Relaxed structures: Ga7P2As2Sb3

In Ga7P2As2Sb3, one Sb atom in 9 (site 1 of 3) was replaced by Ge or Se. All runs used one cell of 42 atoms, in which the atoms and the lattice relaxed.

Ge substituting for Sb (site 1 of 3) in Ga7P2As2Sb3 (Cm), 1 in 9, relaxed in r2SCAN:
42
Lattice="6.1296 -3.5389 0.0088 6.1128 3.5099 0.0044 -2.0178 1.1649 23.5554" pbc="T T T"
Ga 8.167 -0.022 0.083
Ga 0.005 -0.003 0.226
Ga 4.086 -0.012 0.23
As 6.142 1.146 0.997
As 10.19 1.137 1.001
As 2.045 1.185 0.992
Ga 10.2 1.144 3.443
Ga 2.044 1.173 3.435
Ga 6.13 1.153 3.439
P 2.052 -1.182 4.167
P 6.13 -1.196 4.171
P 4.087 2.333 4.167
Ga 2.043 -1.178 6.505
Ga 6.122 -1.19 6.509
Ga 4.075 2.34 6.505
Sb 0.012 -0.007 7.564
Sb 4.093 -0.016 7.569
Sb 8.173 -0.026 7.571
Ga 0.009 -0.006 10.213
Ga 4.09 -0.015 10.218
Ga 8.171 -0.025 10.22
As 4.098 -2.366 11.012
As 2.049 1.164 11.007
As 6.13 1.154 11.014
Ga 4.097 -2.366 13.478
Ga 2.049 1.164 13.473
Ga 6.129 1.154 13.481
P 2.059 -1.186 14.182
P 6.137 -1.199 14.187
P 4.087 2.333 14.183
Ga 6.125 -1.187 16.545
Ga 4.078 2.338 16.541
Ga 8.154 2.328 16.545
Sb 4.096 -0.017 17.599
Sb 8.174 -0.026 17.604
Sb 6.127 3.501 17.599
Ga 8.057 0.041 20.261
Ga 4.238 0.051 20.255
Ga 6.139 3.343 20.255
Sb 2.072 1.151 21.146
Ge 6.152 1.141 21.185
Sb 10.233 1.13 21.155

Ge substituting for Sb (site 1 of 3) in Ga7P2As2Sb3 (Cm), 1 in 9, relaxed in PBEsol:
42
Lattice="6.1021 -3.523 0.0038 6.0948 3.5104 0.0019 -2.0231 1.1681 23.5526" pbc="T T T"
Ga 8.133 -0.009 0.088
Ga 0.001 -0.001 0.226
Ga 4.067 -0.005 0.228
As 2.035 1.188 0.993
As 6.117 1.154 0.995
As 10.149 1.15 0.997
Ga 2.034 1.175 3.436
Ga 6.104 1.162 3.438
Ga 10.16 1.158 3.44
P 2.037 -1.173 4.155
P 6.1 -1.182 4.157
P 4.069 2.337 4.155
Ga 2.036 -1.174 6.488
Ga 6.1 -1.18 6.49
Ga 4.066 2.339 6.488
Sb 0.005 -0.003 7.572
Sb 4.07 -0.007 7.574
Sb 8.136 -0.011 7.573
Ga 0.004 -0.003 10.222
Ga 4.07 -0.006 10.224
Ga 8.135 -0.011 10.223
As 4.073 -2.352 11.013
As 2.037 1.167 11.011
As 6.103 1.163 11.015
Ga 4.073 -2.352 13.48
Ga 2.036 1.167 13.478
Ga 6.102 1.163 13.483
P 2.042 -1.177 14.17
P 6.106 -1.184 14.172
P 4.068 2.338 14.17
Ga 6.098 -1.174 16.522
Ga 4.065 2.339 16.521
Ga 8.124 2.335 16.522
Sb 0.005 -0.003 17.593
Sb 4.07 -0.007 17.595
Sb 8.136 -0.011 17.597
Ga 4.21 0.065 20.246
Ga 8.012 0.06 20.249
Ga 6.107 3.351 20.246
Sb 4.084 -2.358 21.145
Sb 2.048 1.161 21.143
Ge 6.113 1.157 21.19

Se substituting for Sb (site 1 of 3) in Ga7P2As2Sb3 (Cm), 1 in 9, relaxed in r2SCAN:
42
Lattice="6.1615 -3.5573 0.0044 6.1655 3.5642 0.0022 -2.0411 1.1784 23.4405" pbc="T T T"
Ga 0.005 -0.003 0.288
Ga 4.114 -0.001 0.291
Ga 8.226 0 0.299
As 4.113 -2.373 1.01
As 2.059 1.184 1.008
As 6.17 1.187 1.007
Ga 2.061 1.195 3.498
Ga 6.179 1.182 3.5
Ga 10.27 1.184 3.503
P 2.058 -1.189 4.159
P 6.168 -1.186 4.161
P 4.114 2.374 4.159
Ga 2.059 -1.189 6.521
Ga 6.168 -1.187 6.523
Ga 4.116 2.373 6.521
Sb 0.004 -0.002 7.515
Sb 4.113 0 7.517
Sb 8.222 0.002 7.518
Ga 4.115 0 10.166
Ga 8.223 0.001 10.167
Ga 6.171 3.56 10.166
As 4.113 -2.373 10.935
As 2.059 1.185 10.932
As 6.168 1.188 10.941
Ga 4.113 -2.375 13.395
Ga 2.06 1.185 13.393
Ga 6.169 1.188 13.406
P 2.064 -1.185 14.076
P 6.167 -1.192 14.078
P 4.107 2.378 14.079
Ga 2.065 -1.185 16.419
Ga 6.168 -1.194 16.421
Ga 4.107 2.378 16.422
Sb 4.127 0.009 17.429
Sb 8.204 0.013 17.435
Sb 6.169 3.545 17.429
Ga 4.167 0.023 20.049
Ga 6.176 3.504 20.049
Ga 8.188 0.022 20.055
Se 6.177 1.183 21.044
Sb 4.119 -2.374 21.08
Sb 2.063 1.179 21.078

Se substituting for Sb (site 1 of 3) in Ga7P2As2Sb3 (Cm), 1 in 9, relaxed in PBEsol:
42
Lattice="6.142 -3.5461 0.0057 6.147 3.5548 0.0028 -2.031 1.1726 23.3751" pbc="T T T"
Ga 0.006 -0.003 0.29
Ga 4.102 0 0.293
Ga 8.202 0 0.288
As 4.099 -2.366 1.009
As 2.052 1.182 1.006
As 6.152 1.184 1.006
Ga 2.055 1.193 3.492
Ga 6.161 1.179 3.494
Ga 10.238 1.181 3.498
P 2.051 -1.183 4.144
P 6.146 -1.182 4.147
P 4.103 2.367 4.144
Ga 2.053 -1.184 6.5
Ga 6.149 -1.183 6.503
Ga 4.105 2.366 6.5
Sb 0.004 -0.003 7.497
Sb 4.101 0 7.5
Sb 8.197 0.003 7.499
Ga 4.105 -0.001 10.141
Ga 8.2 0.001 10.14
Ga 6.155 3.549 10.141
As 4.102 -2.367 10.903
As 2.055 1.18 10.9
As 6.151 1.184 10.911
Ga 4.102 -2.369 13.36
Ga 2.057 1.181 13.358
Ga 6.153 1.184 13.374
P 2.06 -1.182 14.031
P 6.15 -1.19 14.034
P 4.097 2.37 14.035
Ga 2.061 -1.182 16.371
Ga 6.151 -1.191 16.374
Ga 4.096 2.371 16.375
Sb 4.117 0.008 17.383
Sb 8.18 0.013 17.39
Sb 6.153 3.534 17.383
Ga 4.161 0.024 19.995
Ga 8.164 0.022 20.003
Ga 6.161 3.488 19.995
Sb 4.11 -2.367 21.028
Sb 2.059 1.173 21.025
Se 6.162 1.178 20.995
